Relaxed structures: ScIn3Al4N8

The amount of Cd in ScIn3Al4N8 was varied, by putting it in place of one Al atom (site 2 of 4) in cells of 48 and 16 atoms. In each cell the atoms and the lattice relaxed.

ScIn3Al4N8 (P3m1), relaxed in BEEF-vdW (VASP):
{"group": "P3m1", "cell": {"a": 3.344, "c": 21.792}, "sites": [["Al", "1a", 0, 0, 0.1336], ["Al", "1a", 0, 0, 0.6288], ["Al", "1b", "1/3", "2/3", 0.245], ["Al", "1b", "1/3", "2/3", 0.7406], ["In", "1a", 0, 0, 0.8675], ["In", "1b", "1/3", "2/3", 0.0076], ["In", "1b", "1/3", "2/3", 0.5027], ["N", "1a", 0, 0, 0.047], ["N", "1a", 0, 0, 0.2706], ["N", "1a", 0, 0, 0.5422], ["N", "1a", 0, 0, 0.7649], ["N", "1b", "1/3", "2/3", 0.1581], ["N", "1b", "1/3", "2/3", 0.4018], ["N", "1b", "1/3", "2/3", 0.6535], ["N", "1b", "1/3", "2/3", 0.9074], ["Sc", "1a", 0, 0, 0.3688]]}

ScIn3Al4N8 (P3m1), relaxed in LDA (Quantum ESPRESSO):
{"group": "P3m1", "cell": {"a": 3.282, "c": 21.316}, "sites": [["Al", "1a", 0, 0, 0.1332], ["Al", "1a", 0, 0, 0.6288], ["Al", "1b", "1/3", "2/3", 0.2455], ["Al", "1b", "1/3", "2/3", 0.7415], ["In", "1a", 0, 0, 0.8679], ["In", "1b", "1/3", "2/3", 0.0069], ["In", "1b", "1/3", "2/3", 0.5024], ["N", "1a", 0, 0, 0.0456], ["N", "1a", 0, 0, 0.271], ["N", "1a", 0, 0, 0.5413], ["N", "1a", 0, 0, 0.7661], ["N", "1b", "1/3", "2/3", 0.1577], ["N", "1b", "1/3", "2/3", 0.4022], ["N", "1b", "1/3", "2/3", 0.6535], ["N", "1b", "1/3", "2/3", 0.9071], ["Sc", "1a", 0, 0, 0.3692]]}

Cd substituting for Al (site 2 of 4) in ScIn3Al4N8 (P3m1), 8.33% Cd, spin-polarized, relaxed in r2SCAN (VASP):
{"group": "P31m", "cell": {"a": 5.778, "c": 21.653}, "sites": [["Al", "1a", 0, 0, 0.8662], ["Al", "2b", "1/3", "2/3", 0.3704], ["Al", "2b", "1/3", "2/3", 0.866], ["Al", "3c", 0, 0.3325, 0.7561], ["Al", "3c", 0, 0.3436, 0.2573], ["Cd", "1a", 0, 0, 0.3686], ["In", "1a", 0, 0, 0.1332], ["In", "2b", "1/3", "2/3", 0.1295], ["In", "3c", 0, 0.3325, 0.9916], ["In", "3c", 0, 0.3411, 0.4997], ["N", "1a", 0, 0, 0.235], ["N", "1a", 0, 0, 0.4712], ["N", "1a", 0, 0, 0.7307], ["N", "1a", 0, 0, 0.9529], ["N", "2b", "1/3", "2/3", 0.2292], ["N", "2b", "1/3", "2/3", 0.4588], ["N", "2b", "1/3", "2/3", 0.7325], ["N", "2b", "1/3", "2/3", 0.9532], ["N", "3c", 0, 0.3299, 0.0907], ["N", "3c", 0, 0.3327, 0.843], ["N", "3c", 0, 0.3373, 0.6007], ["N", "3c", 0, 0.3862, 0.3424], ["Sc", "1a", 0, 0, 0.6308], ["Sc", "2b", "1/3", "2/3", 0.6338]]}

Cd substituting for Al (site 2 of 4) in ScIn3Al4N8 (P3m1), 8.33% Cd, spin-polarized, relaxed in PBEsol (VASP):
{"group": "P31m", "cell": {"a": 5.769, "c": 21.605}, "sites": [["Al", "1a", 0, 0, 0.8656], ["Al", "2b", "1/3", "2/3", 0.3708], ["Al", "2b", "1/3", "2/3", 0.8653], ["Al", "3c", 0, 0.3325, 0.7551], ["Al", "3c", 0, 0.342, 0.2572], ["Cd", "1a", 0, 0, 0.3695], ["In", "1a", 0, 0, 0.133], ["In", "2b", "1/3", "2/3", 0.1297], ["In", "3c", 0, 0.3326, 0.9916], ["In", "3c", 0, 0.3407, 0.5006], ["N", "1a", 0, 0, 0.2343], ["N", "1a", 0, 0, 0.4718], ["N", "1a", 0, 0, 0.73], ["N", "1a", 0, 0, 0.9529], ["N", "2b", "1/3", "2/3", 0.2291], ["N", "2b", "1/3", "2/3", 0.4597], ["N", "2b", "1/3", "2/3", 0.7319], ["N", "2b", "1/3", "2/3", 0.953], ["N", "3c", 0, 0.3302, 0.0905], ["N", "3c", 0, 0.3326, 0.8426], ["N", "3c", 0, 0.3372, 0.6015], ["N", "3c", 0, 0.3824, 0.3428], ["Sc", "1a", 0, 0, 0.6308], ["Sc", "2b", "1/3", "2/3", 0.6337]]}

Cd substituting for Al (site 2 of 4) in ScIn3Al4N8 (P3m1), 8.33% Cd, spin-polarized, relaxed in BEEF-vdW (VASP):
{"group": "P31m", "cell": {"a": 5.832, "c": 21.897}, "sites": [["Al", "1a", 0, 0, 0.8656], ["Al", "2b", "1/3", "2/3", 0.3706], ["Al", "2b", "1/3", "2/3", 0.8654], ["Al", "3c", 0, 0.3327, 0.7556], ["Al", "3c", 0, 0.3438, 0.2576], ["Cd", "1a", 0, 0, 0.3692], ["In", "1a", 0, 0, 0.1333], ["In", "2b", "1/3", "2/3", 0.1297], ["In", "3c", 0, 0.3325, 0.9912], ["In", "3c", 0, 0.3412, 0.5005], ["N", "1a", 0, 0, 0.2355], ["N", "1a", 0, 0, 0.4718], ["N", "1a", 0, 0, 0.7304], ["N", "1a", 0, 0, 0.9521], ["N", "2b", "1/3", "2/3", 0.2296], ["N", "2b", "1/3", "2/3", 0.4588], ["N", "2b", "1/3", "2/3", 0.732], ["N", "2b", "1/3", "2/3", 0.9524], ["N", "3c", 0, 0.3301, 0.0905], ["N", "3c", 0, 0.3327, 0.8423], ["N", "3c", 0, 0.337, 0.6018], ["N", "3c", 0, 0.3881, 0.3424], ["Sc", "1a", 0, 0, 0.6314], ["Sc", "2b", "1/3", "2/3", 0.634]]}

Cd substituting for Al (site 2 of 4) in ScIn3Al4N8 (P3m1), 25% Cd, spin-polarized, relaxed in r2SCAN (VASP):
16
Lattice="3.3511 0 0 -1.6755 -2.9021 0 0 0 -22.2988" pbc="T T T"
N 0 -1.935 -20.42
In 0 0 -19.582
N 0 0 -17.391
Al 0 -1.935 -16.858
N 0 -1.935 -14.988
Cd 0 0 -13.878
N 0 0 -11.696
In 0 -1.935 -10.885
N 0 -1.935 -8.7
Sc 0 0 -8.013
N 0 0 -5.873
Al 0 -1.935 -5.35
N 0 -1.935 -3.471
Al 0 0 -2.972
N 0 0 -1.092
In 0 -1.935 -0.277

Cd substituting for Al (site 2 of 4) in ScIn3Al4N8 (P3m1), 25% Cd, spin-polarized, relaxed in BEEF-vdW (VASP):
16
Lattice="3.3863 0 0 -1.6931 -2.9326 0 0 0 -22.5534" pbc="T T T"
N 0 -1.955 -20.663
In 0 0 -19.806
N 0 0 -17.586
Al 0 -1.955 -17.044
N 0 -1.955 -15.163
Cd 0 0 -14.029
N 0 0 -11.81
In 0 -1.955 -10.987
N 0 -1.955 -8.767
Sc 0 0 -8.094
N 0 0 -5.947
Al 0 -1.955 -5.422
N 0 -1.955 -3.527
Al 0 0 -3.024
N 0 0 -1.125
In 0 -1.955 -0.293

Cd substituting for Al (site 2 of 4) in ScIn3Al4N8 (P3m1), 25% Cd, spin-polarized, relaxed in LDA (Quantum ESPRESSO) (doubtful):
16
Lattice="3.3143 0 0 -1.6572 -2.8703 0 0 0 -21.9176" pbc="T T T"
N 0 -1.914 -20.05
In 0 0 -19.21
N 0 0 -17.064
Al 0 -1.914 -16.513
N 0 -1.914 -14.658
Cd 0 0 -13.682
N 0 0 -11.52
In 0 -1.914 -10.726
N 0 -1.914 -8.568
Sc 0 0 -7.91
N 0 0 -5.807
Al 0 -1.914 -5.302
N 0 -1.914 -3.425
Al 0 0 -2.938
N 0 0 -1.059
In 0 -1.914 -0.251
